Computed properties of CdZr3O (Cmcm)

This crystal was modelled from MgZr3O (Cmcm) by replacing Mg by Cd.

Method
Our DFT code relaxed the cell in r2SCAN, with our DFT code's soft PAW datasets, plane waves to 500 eV, Gaussian smearing of 0.1 eV. A copy was also relaxed with the hybrid HSE06 (our DFT code), PBEsol (our DFT code) and the machine-learned potential PET-MAD-S 1.6.

Computing times, on virtual CPUs of a shared AMD EPYC server
Method | k-points | One run
r2SCAN (our DFT code) | 11×11×4 | 2.1 min on 1 CPU
PBEsol (our DFT code) | 11×11×4 | 83 s on 1 CPU
TM (VASP) | 11×11×4 | not given
r2SCAN+rVV10 (our DFT code) | 11×11×4 | 79 s on 1 CPU
HSE06 (our DFT code) | 10×10×4 | 50 s on 12 CPUs
PET-MAD-S 1.6 | n/a | under 1 s on 1 CPU
One run is the wall time to compute the 10-atom cell from scratch, at fixed geometry with those k-points, plus any analysis of its bands, orbitals and charges, which differs between methods.

HSE06 tends to make a metal's bands too wide and its moments too large, so a GGA is often nearer to measurement. The density of states is a broadened average over interpolated bands, and can be 20% or more from the value at the Fermi level itself.

Properties
Formation energy (eV/atom): r2SCAN gives −1.229, HSE06 gives −1.167, PBEsol gives −1.198
Volume per atom (Å³): r2SCAN gives 18.23, HSE06 gives 18.12, PBEsol gives 17.72, PET-MAD-S 1.6 gives 18.22
Bulk modulus (GPa): r2SCAN gives 131, PBEsol gives 133, PET-MAD-S 1.6 gives 120
Density of states at E_F (states/eV per atom): r2SCAN gives 0.56, HSE06 gives 0.42, PBEsol gives 0.69
Shear modulus (GPa): r2SCAN gives 70, PBEsol gives 64, PET-MAD-S 1.6 gives 57
Debye temperature from elasticity (K): r2SCAN gives 390, PBEsol gives 372, PET-MAD-S 1.6 gives 353
Highest phonon at Γ (cm⁻¹): PBEsol gives 469, PET-MAD-S 1.6 gives 424

It has no band gap in r2SCAN, and the states at the Fermi level are mainly Zr d. It has none in HSE06 either.

Stability
At 0 K, PBEsol finds no imaginary vibration at the zone centre.

Structure
The crystal is orthorhombic (Cmcm). Its primitive cell in POSCAR format:
CdZr3O
1.0
1.6907 -5.8051 0
1.6907 5.8051 0
0 0 9.285
O Cd Zr
2 2 6
Direct
0 0 0
0 0 0.5
0.7517 0.2483 0.25
0.2483 0.7517 0.75
0.0352 0.9648 0.25
0.9648 0.0352 0.75
0.6252 0.3748 0.5325
0.3748 0.6252 0.4675
0.3748 0.6252 0.0325
0.6252 0.3748 0.9675